Cubic Co6NiAg6Si2 from first principles

The starting structure is that of Ni7Zn6Ge2 (Fd-3m), with the Ni on one of its sites replaced by Co, Ge replaced by Si, and Zn replaced by Ag.

Method
VASP relaxed the atoms and the lattice in PBE, with PBE PAW potentials (Si, Co, Ni_pv, Ag), a 520 eV cutoff, Gaussian smearing of 0.1 eV and 4×4×4 k-points along the computed cell's own vectors. The spins are collinear and spin–orbit coupling is left out, so no moment has an orbital part. An atom's moment is the part within a sphere round it, so the atoms' moments needn't add up to the cell's. In a test, such moments on V to Ni lay typically 0.2 to 0.4 μB from measured ordered moments. In a test, a search of spin orders like the one below ended with antiparallel spins for three in four known antiferromagnets, and with parallel ones for seven in eight ferromagnets.

Computing times, on virtual CPUs of a shared server
Method | k-points | Work | Runs | Total CPU time
PBE (VASP) | 4×4×4 | 1 cell of 30 atoms, relaxed | 6 | 6.7 h
A total includes any relaxation, mostly from another method's geometry, and further runs for band edges, spin states, other properties or references, whose cells and meshes can differ.

A machine-learned potential finds that the relaxed structure, once disturbed, distorts and gains about 171 meV per atom or more. The PBE formation energy is against the pure elements, each relaxed by the same method, and has no fitted corrections. In a test on known compounds, such values lay typically 0.05 eV per atom from measured enthalpies, and over 0.18 in one case of ten.

Structure
The crystal is cubic (Fd-3m). Its 30-atom cell in extended XYZ format, in Å:
30
Lattice="0 5.9739 5.9739 5.9739 0 5.9739 5.9739 5.9739 0" pbc="T T T"
Si 1.493 1.493 1.493
Si 1.493 4.48 4.48
Si 4.48 1.493 4.48
Si 4.48 4.48 1.493
Co 5.974 9.156 5.974
Co 5.779 2.987 2.987
Co 0.195 2.987 2.987
Co 2.987 0.195 2.987
Co 2.987 2.987 5.779
Co 2.987 2.987 0.195
Co 5.974 5.974 9.156
Co 9.156 5.974 5.974
Co 2.792 5.974 5.974
Co 5.974 5.974 2.792
Co 2.987 5.779 2.987
Co 5.974 2.792 5.974
Ni 5.974 5.974 5.974
Ni 8.961 8.961 8.961
Ag 4.5 4.5 4.5
Ag 10.435 7.487 7.487
Ag 7.487 10.435 7.487
Ag 7.487 7.487 10.435
Ag 7.448 4.5 7.448
Ag 7.448 7.448 4.5
Ag 4.5 7.448 7.448
Ag 10.435 10.435 10.435
Ag 7.467 7.467 7.467
Ag 7.467 4.48 4.48
Ag 4.48 7.467 4.48
Ag 4.48 4.48 7.467

Spin moments in μB, in the same order of atoms:
PBE: 0.00 0.00 0.00 0.00 1.19 −1.19 −1.19 −1.19 −1.19 −1.19 1.19 1.19 1.19 1.19 −1.19 1.19 0.27 −0.27 −0.05 0.05 0.05 0.05 −0.05 −0.05 −0.05 0.05 0.00 0.00 0.00 0.00

Results
Net spin moment of the 30-atom cell: PBE gives 0.00 μB
Formation energy: PBE gives 0.365 eV/atom
Volume: PBE gives 14.21 Å³ per atom

In PBE the state given has antiparallel spins that cancel, and no gap or one of under 0.1 eV. Its spins started with sizes of 2.5 μB on Co. The crystal was first relaxed from a start with parallel spins, and two other patterns of signs were then tried at that geometry. The lower lay 8 meV per atom of Co below the first state, so it was relaxed in its turn and is the one given. The first had parallel spins, with a net moment of 13.14 μB for this cell. So small a difference leaves the true order open. The relaxation kept the symmetry of the atoms and their starting spins. Any distortions of under 0.02 Å were then averaged out.

As the formation energy is positive, the crystal is unstable against its elements in this method.